Relaxed structures: Cd3SSe2

Films of Cd3SSe2 with (10-10) faces were cut to different thicknesses. Each has the bulk's composition, and bare surfaces. The in-plane lattice was held at the bulk's, and all atoms relaxed.

Cd3SSe2 (P63mc), relaxed in HSE06:
{"group": "P6_3mc", "cell": {"a": 4.287, "c": 20.967}, "sites": [["Cd", "2b", "1/3", "2/3", 0.0045], ["Cd", "2b", "1/3", "2/3", 0.3333], ["Cd", "2b", "1/3", "2/3", 0.6622], ["S", "2b", "1/3", "2/3", 0.5405], ["Se", "2b", "1/3", "2/3", 0.2064], ["Se", "2b", "1/3", "2/3", 0.8773]]}

The (10-10) surface of Cd3SSe2 (P63mc), 3.7 Å film, relaxed in HSE06:
12
Lattice="4.2865 0 0 0 20.9673 0 0 0 14.2241" pbc="T T F"
Se 2.143 2.506 6.036
Se 2.143 16.382 6.032
S 2.143 9.475 6.645
Cd 0 17.652 6.732
Cd 0 3.675 6.896
Cd 2.143 0.126 7.029
Cd 0 10.61 7.195
Cd 2.143 14.159 7.328
Cd 2.143 7.168 7.492
S 0 19.958 7.58
Se 0 5.899 8.193
Se 0 12.989 8.189

The (10-10) surface of Cd3SSe2 (P63mc), 3.7 Å film, relaxed in PBEsol:
12
Lattice="4.2403 0 0 0 20.7709 0 0 0 14.2241" pbc="T T F"
Se 2.12 2.483 6.002
Se 2.12 16.219 6.009
S 2.12 9.386 6.629
Cd 0 17.488 6.73
Cd 0 3.644 6.892
Cd 2.12 0.128 7.012
Cd 0 10.514 7.212
Cd 2.12 14.029 7.332
Cd 2.12 7.103 7.494
S 0 19.771 7.595
Se 0 5.834 8.215
Se 0 12.869 8.222

The (10-10) surface of Cd3SSe2 (P63mc), 3.7 Å film, relaxed in r2SCAN:
12
Lattice="4.2796 0 0 0 20.9347 0 0 0 14.2241" pbc="T T F"
Se 2.14 2.504 6.02
Se 2.14 16.355 6.023
S 2.14 9.461 6.635
Cd 0 17.623 6.737
Cd 0 3.668 6.898
Cd 2.14 0.127 7.019
Cd 0 10.594 7.205
Cd 2.14 14.136 7.327
Cd 2.14 7.156 7.487
S 0 19.929 7.59
Se 0 5.887 8.202
Se 0 12.971 8.204

The (10-10) surface of Cd3SSe2 (P63mc), 7.3 Å film, relaxed in HSE06:
24
Lattice="4.2865 0 0 0 20.9673 0 0 0 17.8963" pbc="T T F"
Se 2.143 2.477 6.179
Se 2.143 16.711 6.205
S 2.143 9.598 6.313
Cd 2.143 7.293 7.063
Cd 2.143 14.336 7.09
Cd 2.143 0.162 7.232
Cd 0 10.315 7.419
Cd 0 3.268 7.46
Cd 0 17.425 7.541
Se 0 5.993 7.773
Se 0 13.016 7.795
S 0 20.005 7.948
S 0 9.521 9.948
Se 0 2.533 10.101
Se 0 16.476 10.123
Cd 0 6.942 10.356
Cd 0 13.752 10.437
Cd 0 20.798 10.477
Cd 2.143 10.646 10.665
Cd 2.143 3.852 10.807
Cd 2.143 17.776 10.834
S 2.143 20.082 11.583
Se 2.143 6.227 11.692
Se 2.143 12.961 11.717

The (10-10) surface of Cd3SSe2 (P63mc), 7.3 Å film, relaxed in PBEsol:
24
Lattice="4.2403 0 0 0 20.7709 0 0 0 17.8963" pbc="T T F"
Se 2.12 2.464 6.18
Se 2.12 16.568 6.214
S 2.12 9.523 6.326
Cd 2.12 7.248 7.124
Cd 2.12 14.227 7.149
Cd 2.12 0.182 7.272
Cd 0 3.212 7.491
Cd 0 10.199 7.464
Cd 0 17.241 7.576
Se 0 5.918 7.783
Se 0 12.881 7.808
S 0 19.805 7.948
S 0 9.42 9.948
Se 0 2.496 10.088
Se 0 16.303 10.113
Cd 0 6.856 10.32
Cd 0 13.598 10.405
Cd 0 20.584 10.432
Cd 2.12 10.567 10.625
Cd 2.12 3.842 10.748
Cd 2.12 17.634 10.772
S 2.12 19.908 11.57
Se 2.12 6.183 11.682
Se 2.12 12.849 11.716

The (10-10) surface of Cd3SSe2 (P63mc), 7.3 Å film, relaxed in r2SCAN:
24
Lattice="4.2796 0 0 0 20.9347 0 0 0 17.8963" pbc="T T F"
Se 2.14 2.475 6.172
Se 2.14 16.693 6.199
S 2.14 9.589 6.308
Cd 2.14 7.297 7.101
Cd 2.14 14.332 7.123
Cd 2.14 0.174 7.257
Cd 0 10.292 7.429
Cd 0 3.248 7.467
Cd 0 17.387 7.549
Se 0 5.971 7.777
Se 0 12.989 7.797
S 0 19.965 7.951
S 0 9.498 9.945
Se 0 2.522 10.099
Se 0 16.438 10.12
Cd 0 6.919 10.347
Cd 0 13.715 10.429
Cd 0 20.759 10.468
Cd 2.14 10.641 10.639
Cd 2.14 3.864 10.774
Cd 2.14 17.764 10.795
S 2.14 20.057 11.589
Se 2.14 6.225 11.698
Se 2.14 12.942 11.725

The (10-10) surface of Cd3SSe2 (P63mc), 11.0 Å film, relaxed in HSE06:
36
Lattice="4.2865 0 0 0 20.9673 0 0 0 21.5686" pbc="T T F"
Se 2.143 2.541 6.158
Se 2.143 16.772 6.157
S 2.143 9.68 6.417
Cd 2.143 7.343 7.023
Cd 2.143 14.387 7.001
Cd 2.143 0.216 7.171
Cd 0 3.286 7.477
Cd 0 17.461 7.515
Cd 0 10.34 7.573
Se 0 6.02 7.691
Se 0 13.065 7.703
S 0 20.043 7.877
Se 0 2.492 10.073
S 0 9.524 10.064
Se 0 16.564 10.079
Cd 0 6.956 10.22
Cd 0 13.898 10.259
Cd 0 20.791 10.361
Cd 2.143 10.308 11.208
Cd 2.143 3.415 11.309
Cd 2.143 17.44 11.349
Se 2.143 6.08 11.489
Se 2.143 12.976 11.496
S 2.143 20.007 11.504
S 2.143 9.559 13.692
Se 2.143 2.582 13.865
Se 2.143 16.503 13.877
Cd 2.143 20.824 13.996
Cd 2.143 6.978 14.053
Cd 2.143 13.77 14.092
Cd 0 10.7 14.398
Cd 0 17.827 14.546
Cd 0 3.903 14.568
S 0 20.164 15.152
Se 0 6.288 15.412
Se 0 13.025 15.41

The (10-10) surface of Cd3SSe2 (P63mc), 11.0 Å film, relaxed in PBEsol:
36
Lattice="4.2403 0 0 0 20.7709 0 0 0 21.5686" pbc="T T F"
Se 2.12 2.525 6.18
Se 2.12 16.628 6.184
S 2.12 9.604 6.443
Cd 2.12 7.298 7.111
Cd 2.12 14.28 7.088
Cd 2.12 0.239 7.249
Cd 0 3.238 7.517
Cd 0 10.232 7.619
Cd 0 17.289 7.556
Se 0 5.944 7.722
Se 0 12.93 7.738
S 0 19.845 7.91
Se 0 2.461 10.076
S 0 9.429 10.071
Se 0 16.406 10.084
Cd 0 6.885 10.214
Cd 0 13.766 10.26
Cd 0 20.589 10.362
Cd 2.12 10.204 11.206
Cd 2.12 3.38 11.309
Cd 2.12 17.27 11.354
Se 2.12 6.02 11.485
Se 2.12 12.847 11.492
S 2.12 19.814 11.498
S 2.12 9.46 13.658
Se 2.12 2.545 13.831
Se 2.12 16.329 13.846
Cd 2.12 20.618 13.95
Cd 2.12 6.904 14.012
Cd 2.12 13.623 14.051
Cd 0 10.624 14.32
Cd 0 3.895 14.48
Cd 0 17.683 14.457
S 0 19.99 15.126
Se 0 6.242 15.384
Se 0 12.91 15.389

The (10-10) surface of Cd3SSe2 (P63mc), 11.0 Å film, relaxed in r2SCAN:
36
Lattice="4.2796 0 0 0 20.9347 0 0 0 21.5686" pbc="T T F"
Se 2.14 2.541 6.151
Se 2.14 16.756 6.153
S 2.14 9.675 6.413
Cd 2.14 14.387 7.042
Cd 2.14 7.348 7.065
Cd 2.14 0.233 7.205
Cd 0 3.272 7.48
Cd 0 17.432 7.52
Cd 0 10.323 7.579
Se 0 6 7.696
Se 0 13.041 7.71
S 0 20.008 7.887
Se 0 2.48 10.069
S 0 9.501 10.06
Se 0 16.532 10.076
Cd 0 6.935 10.218
Cd 0 13.87 10.262
Cd 0 20.751 10.366
Cd 2.14 10.283 11.203
Cd 2.14 3.402 11.307
Cd 2.14 17.402 11.351
Se 2.14 6.065 11.493
Se 2.14 12.947 11.5
S 2.14 19.968 11.509
S 2.14 9.54 13.682
Se 2.14 2.574 13.858
Se 2.14 16.467 13.872
Cd 2.14 6.965 14.049
Cd 2.14 20.791 13.989
Cd 2.14 13.74 14.089
Cd 0 10.7 14.364
Cd 0 3.92 14.527
Cd 0 17.816 14.504
S 0 20.142 15.156
Se 0 6.288 15.416
Se 0 13.008 15.417
